Relaxed structures: Ge2SiC3

One point defect at a time was put into Ge2SiC3: C vacancy (site 1 of 3); Si-on-C antisite (site 3 of 3); H interstitial. The perfect cell has 36 atoms. Its lattice was held, and the atoms relaxed.

A neutral C vacancy (site 1 of 3) in Ge2SiC3 (Cm), 36-atom cell, relaxed in r2SCAN (VASP):
35
Lattice="3.3048 -4.775 4.1523 3.3048 4.775 4.1523 -3.9058 0 8.4113" pbc="T T T"
Si 1.042 0 1.948
Ge 1.148 -1.56 4.62
Ge 1.148 1.56 4.62
C 0.958 -3.18 5.827
C 0.712 0 5.791
C 0.958 3.18 5.827
Si 4.344 -1.557 6.131
Si -1.071 0 6.146
Si 4.344 1.557 6.131
C 3.561 -3.176 6.905
C 3.561 3.176 6.905
C 1.981 -3.124 7.013
C 3.811 0 7.037
C 1.981 3.124 7.013
Ge 1.543 -1.401 8.025
Ge 1.543 1.401 8.025
Ge -3.691 0 8.208
Ge -0.742 -1.576 8.776
Ge 4.583 0 8.807
Ge -0.742 1.576 8.776
C -0.981 -3.163 10.01
C -0.989 0 10.028
C -0.981 3.163 10.01
Si 2.366 -1.562 10.283
Si 2.366 1.562 10.283
C 1.56 -3.166 11.104
C 1.592 0 11.131
C 1.56 3.166 11.104
C -0.015 -3.155 11.245
C 0.004 0 11.241
C -0.015 3.155 11.245
Ge 4.758 0 12.264
Ge -0.465 -1.563 12.373
Ge -0.465 1.563 12.373
Ge 2.506 0 12.951

A neutral C vacancy (site 1 of 3) in Ge2SiC3 (Cm), 36-atom cell, relaxed in PBE (GPAW):
35
Lattice="3.3123 -4.8128 4.183 3.3123 4.8128 4.183 -3.9402 0 8.4937" pbc="T T T"
Si 1.049 0 1.973
Ge 1.134 -1.57 4.66
Ge 1.134 1.57 4.66
C 0.959 -3.205 5.891
C 0.715 0 5.87
C 0.959 3.205 5.891
Si 4.358 -1.571 6.184
Si -1.087 0 6.213
Si 4.358 1.571 6.184
C 3.548 -3.201 6.955
C 3.548 3.201 6.955
C 1.982 -3.151 7.059
C 3.806 0 7.088
C 1.982 3.151 7.059
Ge 1.543 -1.403 8.079
Ge 1.543 1.403 8.079
Ge -3.715 0 8.284
Ge -0.768 -1.587 8.855
Ge 4.581 0 8.881
Ge -0.768 1.587 8.855
C -0.998 -3.185 10.113
C -1.004 0 10.134
C -0.998 3.185 10.113
Si 2.359 -1.576 10.374
Si 2.359 1.576 10.374
C 1.532 -3.191 11.196
C 1.564 0 11.219
C 1.532 3.191 11.196
C -0.032 -3.178 11.33
C -0.009 0 11.328
C -0.032 3.178 11.33
Ge 4.758 0 12.36
Ge -0.488 -1.574 12.48
Ge -0.488 1.574 12.48
Ge 2.479 0 13.063

A neutral Si-on-C antisite (site 3 of 3) in Ge2SiC3 (Cm), 36-atom cell, relaxed in r2SCAN (VASP):
36
Lattice="3.3048 -4.775 4.1523 3.3048 4.775 4.1523 -3.9058 0 8.4113" pbc="T T T"
Si 1.027 0 1.928
Ge -1.798 0 3.971
Ge 1.171 -1.766 4.446
Ge 1.171 1.766 4.446
C 0.935 -3.223 5.823
Si 1.008 0 5.814
C 0.935 3.223 5.823
Si 4.335 -1.568 6.072
Si 4.335 1.568 6.072
Si -1.139 0 6.221
C 3.539 -3.15 6.828
C 3.539 3.15 6.828
C 1.959 -3.172 7.018
C 3.704 0 7.02
C 1.959 3.172 7.018
C 2.176 0 7.214
Ge 1.523 -1.611 8.165
Ge -3.735 0 8.199
Ge 1.523 1.611 8.165
Ge -0.775 -1.585 8.791
Ge 4.557 0 8.815
Ge -0.775 1.585 8.791
C -0.999 -3.176 10.011
C -1.002 0 10.007
C -0.999 3.176 10.011
Si 2.362 -1.603 10.325
Si 2.362 1.603 10.325
C 1.549 -3.168 11.15
C 1.584 0 11.122
C 1.549 3.168 11.15
C -0.014 0 11.224
C -0.021 -3.165 11.256
C -0.021 3.165 11.256
Ge -0.463 -1.581 12.325
Ge -0.463 1.581 12.325
Ge 2.528 0 12.938

A neutral Si-on-C antisite (site 3 of 3) in Ge2SiC3 (Cm), 36-atom cell, relaxed in PBE (GPAW):
36
Lattice="3.3123 -4.8128 4.183 3.3123 4.8128 4.183 -3.9402 0 8.4937" pbc="T T T"
Si 1.033 0 1.953
Ge -1.808 0 4.007
Ge 1.155 -1.788 4.48
Ge 1.155 1.788 4.48
C 0.935 -3.249 5.889
Si 1.002 0 5.865
C 0.935 3.249 5.889
Si 4.35 -1.58 6.126
Si 4.35 1.58 6.126
Si -1.156 0 6.287
C 3.526 -3.174 6.872
C 3.526 3.174 6.872
C 1.96 -3.195 7.064
C 3.705 0 7.076
C 1.96 3.195 7.064
C 2.187 0 7.269
Ge 1.519 -1.624 8.23
Ge 1.519 1.624 8.23
Ge -3.758 0 8.276
Ge -0.807 -1.597 8.871
Ge 4.56 0 8.891
Ge -0.807 1.597 8.871
C -1.016 -3.2 10.116
C -1.017 0 10.111
C -1.016 3.2 10.116
Si 2.358 -1.616 10.421
Si 2.358 1.616 10.421
C 1.521 -3.192 11.24
C 1.557 0 11.212
C 1.521 3.192 11.24
C -0.038 -3.188 11.344
C -0.026 0 11.31
C -0.038 3.188 11.344
Ge -0.485 -1.59 12.433
Ge -0.485 1.59 12.433
Ge 2.504 0 13.051

A neutral H interstitial in Ge2SiC3 (Cm), 36-atom cell, relaxed in r2SCAN (VASP):
37
Lattice="3.3048 -4.775 4.1523 3.3048 4.775 4.1523 -3.9058 0 8.4113" pbc="T T T"
Si 1.025 0.027 1.935
Ge -1.806 -0.01 3.982
Ge 1.169 -1.595 4.583
Ge 1.173 1.592 4.588
C 0.949 -3.183 5.823
C 0.955 0 5.814
C 0.955 3.183 5.814
Si 4.33 -1.618 6.087
Si -0.932 0.001 6.136
Si 4.311 1.592 6.099
C 3.547 0.003 6.92
C 3.547 3.181 6.92
C 1.946 -3.183 7.04
C 3.53 -3.183 6.954
C 1.957 0.003 7.022
C 1.957 3.181 7.022
Ge 1.499 -1.582 8.135
Ge 1.453 1.592 8.136
Ge -3.757 0.004 8.183
Ge 4.474 0.003 8.735
Ge -0.775 -1.589 8.792
Ge -0.876 1.592 8.816
C -1.019 -3.183 10.002
C -0.972 -0.031 10.048
C -0.972 3.214 10.048
Si 2.372 -1.592 10.289
Si 2.363 1.592 10.295
C 1.585 -3.183 11.044
C 1.607 -0.006 11.124
C 1.607 3.19 11.124
C 0.002 -3.183 11.178
C 0.02 -0.009 11.234
C 0.02 3.192 11.234
Ge -0.453 -1.596 12.335
Ge -0.449 1.592 12.343
Ge 2.53 -0.002 12.944
H 0.744 -3.183 13.34

A neutral H interstitial in Ge2SiC3 (Cm), 36-atom cell, relaxed in PBE (GPAW):
37
Lattice="3.3123 -4.8128 4.183 3.3123 4.8128 4.183 -3.9402 0 8.4937" pbc="T T T"
Si 1.03 0.022 1.962
Ge -1.818 -0.01 4.019
Ge 1.156 -1.608 4.623
Ge 1.161 1.604 4.628
C 0.952 -3.209 5.888
C 0.958 0 5.878
C 0.958 3.208 5.878
Si 4.343 -1.627 6.145
Si -0.942 0.001 6.201
Si 4.325 1.604 6.154
C 3.52 -3.209 7.003
C 3.538 0.005 6.97
C 3.538 3.204 6.97
C 1.949 -3.209 7.087
C 1.961 0.003 7.068
C 1.961 3.206 7.068
Ge 1.494 -1.594 8.202
Ge 1.45 1.604 8.201
Ge -3.784 0.004 8.26
Ge 4.468 0.004 8.806
Ge -0.809 -1.601 8.871
Ge -0.902 1.604 8.893
C -1.035 -3.209 10.107
C -0.99 -0.029 10.15
C -0.99 3.237 10.15
Si 2.371 -1.605 10.384
Si 2.361 1.604 10.389
C 1.559 -3.209 11.132
C 1.58 -0.006 11.212
C 1.58 3.215 11.212
C -0.01 -3.209 11.263
C 0.006 -0.008 11.318
C 0.006 3.216 11.318
Ge -0.472 -1.608 12.443
Ge -0.468 1.604 12.45
Ge 2.503 -0.003 13.054
H 0.693 -3.209 13.456
